Relaxed structures: ZrTa4C5

In ZrTa4C5, one C atom in 15 (next to 4 Ta and 2 Zr) was replaced by N or Ge. All runs used one cell of 30 atoms, in which the atoms and the lattice relaxed.

N substituting for C (next to 4 Ta and 2 Zr) in ZrTa4C5 (I4/m), 1 in 15, relaxed in PBEsol (VASP):
{"group": "I4/m", "cell": {"a": 7.087, "c": 13.418}, "sites": [["C", "4e", 0, 0, 0.3321], ["C", "8h", 0.1021, 0.3064, 0.5], ["C", "16i", 0.1001, 0.3047, 0.1664], ["N", "2a", 0, 0, 0], ["Ta", "8h", 0.1068, 0.3077, 0], ["Ta", "16i", 0.1002, 0.2986, 0.3327], ["Zr", "2b", 0, 0, 0.5], ["Zr", "4e", 0, 0, 0.1647]]}

Ge substituting for C (next to 4 Ta and 2 Zr) in ZrTa4C5 (I4/m), 1 in 15, relaxed in PBEsol (VASP):
{"group": "I4/m", "cell": {"a": 7.176, "c": 13.596}, "sites": [["C", "4e", 0, 0, 0.3363], ["C", "8h", 0.1081, 0.3029, 0.5], ["C", "16i", 0.1008, 0.3062, 0.1672], ["Ge", "2a", 0, 0, 0], ["Ta", "8h", 0.1123, 0.3229, 0], ["Ta", "16i", 0.1012, 0.3009, 0.333], ["Zr", "2b", 0, 0, 0.5], ["Zr", "4e", 0, 0, 0.1783]]}
